Relaxed structures: Te

One point defect at a time was put into pure Te: Te vacancy; O interstitial. The perfect cell has 32 atoms. Its lattice was held, and the atoms relaxed.

A neutral Te vacancy in Te (Pm-3m), 32-atom cell, relaxed in PBEsol (VASP):
{"group": "Im-3m", "cell": {"a": 12.6}, "sites": [["Te", "6b", 0, 0, 0.5], ["Te", "8c", 0.25, 0.25, 0.25], ["Te", "12d", 0, 0.25, 0.5], ["Te", "12e", 0, 0, 0.2541], ["Te", "24h", 0, 0.2498, 0.2498]]}

A neutral O interstitial in Te (Pm-3m), 32-atom cell, relaxed in PBEsol (VASP):
{"group": "Imm2", "cell": {"a": 12.6, "b": 12.6, "c": 12.6}, "sites": [["O", "2a", 0, 0, 0.8041], ["Te", "4c", 0.121, 0.5, 0.874], ["Te", "4c", 0.1211, 0.5, 0.3785], ["Te", "4c", 0.1221, 0.5, 0.6303], ["Te", "4c", 0.1224, 0.5, 0.121], ["Te", "4c", 0.1272, 0, 0.1344], ["Te", "4c", 0.1287, 0, 0.3746], ["Te", "4c", 0.1308, 0, 0.6167], ["Te", "4c", 0.1439, 0, 0.8766], ["Te", "8e", 0.1246, 0.2513, 0.3764], ["Te", "8e", 0.1249, 0.2491, 0.1267], ["Te", "8e", 0.1253, 0.2461, 0.6257], ["Te", "8e", 0.1261, 0.2439, 0.8762]]}
